Au2PbSb2 (Cmcm)

The starting structure is that of Au2PbP2 (Cmcm), with P replaced by Sb.

How was it computed?
The DFT code relaxed the cell in PBE, with the DFT code's soft PAW datasets, plane waves to 420 eV, Gaussian smearing of 0.1 eV. That geometry also served for r2SCAN+SOC.

Computing times, on virtual CPUs of a shared Intel Xeon (Granite Rapids) server
Method | k-points | One run
PBE | 9×9×3 | 4.9 min on 1 CPU
r2SCAN+SOC | 9×9×3 | 8.7 min on 4 CPUs
One run is the wall time to compute the 10-atom cell from scratch, at fixed geometry with those k-points, plus any analysis of its bands, orbitals and charges, which differs between methods.

A machine-learned potential finds that this structure, once disturbed, distorts and gains at least 126 meV per atom. The density of states is a broadened average over interpolated bands, and can be 20% or more from the value at the Fermi level itself.

Where are the atoms?
The crystal is orthorhombic (Cmcm). Its primitive cell in fractional coordinates:
a, b, c = 6.553, 6.553, 13.071 Å; α, β, γ = 90°, 90°, 145.2°
Sb 0.8017 0.1983 0.5593
Sb 0.1983 0.8017 0.0593
Sb 0.1983 0.8017 0.4407
Sb 0.8017 0.1983 0.9407
Au 0 0 0
Au 0.7415 0.2585 0.75
Au 0 0 0.5
Au 0.2585 0.7415 0.25
Pb 0.5079 0.4921 0.75
Pb 0.4921 0.5079 0.25

What does the calculation predict?
Property | Method and value
Formation energy (eV/atom) | PBE gives 0.162
Volume per atom (Å³) | PBE gives 32.03
Density of states at E_F (states/eV per atom) | PBE gives 0.53, r2SCAN+SOC gives 0.46
Highest phonon at Γ (cm⁻¹) | PBE gives 208

It has no band gap in PBE. The machine-learned potential MACE-MPA-0 has no result, as it relaxes the parent to another structure.

What is known of its stability?
At 0 K, PBE finds it unstable, with imaginary vibration at the zone centre (down to 33i cm⁻¹). In PBE it is unstable against its elements.